Relaxed structures: Fe3PtNi8

One point defect at a time was put into Fe3PtNi8: Ni vacancy (site 1 of 5); Ni vacancy (site 5 of 5). The perfect cell has 24 atoms. Its lattice was held, and the atoms relaxed.

Fe3PtNi8 (P2/m), spin-polarized, relaxed in r2SCAN:
{"group": "P2/m", "cell": {"a": 5.052, "b": 3.557, "c": 7.974, "beta": 108.32}, "sites": [["Fe", "1d", 0.5, 0, 0], ["Fe", "2m", 0.1727, 0, 0.3246], ["Ni", "1a", 0, 0, 0], ["Ni", "1h", 0.5, 0.5, 0.5], ["Ni", "2m", 0.3441, 0, 0.6742], ["Ni", "2n", 0.1706, 0.5, 0.8396], ["Ni", "2n", 0.3317, 0.5, 0.1639], ["Pt", "1f", 0, 0.5, 0.5]]}

A neutral Ni vacancy (site 1 of 5) in Fe3PtNi8 (P2/m), 24-atom cell, spin-polarized, relaxed in r2SCAN:
{"group": "C2/m", "cell": {"a": 10.104, "b": 7.114, "c": 7.986, "beta": 108.58}, "sites": [["Fe", "4i", 0.0741, 0, 0.3092], ["Fe", "4i", 0.0761, 0.5, 0.3262], ["Fe", "4i", 0.2412, 0, 0.999], ["Ni", "2b", 0, 0.5, 0], ["Ni", "4h", 0, 0.2489, 0.5], ["Ni", "4i", 0.1619, 0, 0.6742], ["Ni", "4i", 0.1682, 0.5, 0.6758], ["Ni", "8j", 0.0846, 0.2533, 0.8364], ["Ni", "8j", 0.1654, 0.2532, 0.1595], ["Pt", "4f", 0.25, 0.25, 0.5]]}

A neutral Ni vacancy (site 1 of 5) in Fe3PtNi8 (P2/m), 24-atom cell, spin-polarized, relaxed in PBEsol:
{"group": "C2/m", "cell": {"a": 10.039, "b": 7.051, "c": 7.923, "beta": 108.42}, "sites": [["Fe", "4i", 0.0741, 0, 0.3107], ["Fe", "4i", 0.0758, 0.5, 0.3258], ["Fe", "4i", 0.2427, 0, 0.9991], ["Ni", "2b", 0, 0.5, 0], ["Ni", "4h", 0, 0.2487, 0.5], ["Ni", "4i", 0.1629, 0, 0.6738], ["Ni", "4i", 0.167, 0.5, 0.6755], ["Ni", "8j", 0.0841, 0.2516, 0.8369], ["Ni", "8j", 0.165, 0.2519, 0.1593], ["Pt", "4f", 0.25, 0.25, 0.5]]}

A neutral Ni vacancy (site 5 of 5) in Fe3PtNi8 (P2/m), 24-atom cell, spin-polarized, relaxed in r2SCAN:
{"group": "C2/m", "cell": {"a": 10.104, "b": 7.114, "c": 7.986, "beta": 108.58}, "sites": [["Fe", "4e", 0.25, 0.25, 0], ["Fe", "8j", 0.0729, 0.2438, 0.3295], ["Ni", "2d", 0, 0.5, 0.5], ["Ni", "4g", 0, 0.2503, 0], ["Ni", "4i", 0.0837, 0.5, 0.8356], ["Ni", "4i", 0.0862, 0, 0.838], ["Ni", "4i", 0.1634, 0, 0.1626], ["Ni", "4i", 0.1653, 0.5, 0.1616], ["Ni", "8j", 0.1675, 0.2508, 0.6758], ["Pt", "4i", 0.2477, 0, 0.502]]}

A neutral Ni vacancy (site 5 of 5) in Fe3PtNi8 (P2/m), 24-atom cell, spin-polarized, relaxed in PBEsol:
{"group": "C2/m", "cell": {"a": 10.039, "b": 7.051, "c": 7.923, "beta": 108.42}, "sites": [["Fe", "4e", 0.25, 0.25, 0], ["Fe", "8j", 0.073, 0.2448, 0.329], ["Ni", "2d", 0, 0.5, 0.5], ["Ni", "4g", 0, 0.25, 0], ["Ni", "4i", 0.084, 0.5, 0.8357], ["Ni", "4i", 0.0854, 0, 0.8363], ["Ni", "4i", 0.1636, 0, 0.1619], ["Ni", "4i", 0.1653, 0.5, 0.1627], ["Ni", "8j", 0.1664, 0.251, 0.6746], ["Pt", "4i", 0.2465, 0, 0.5013]]}
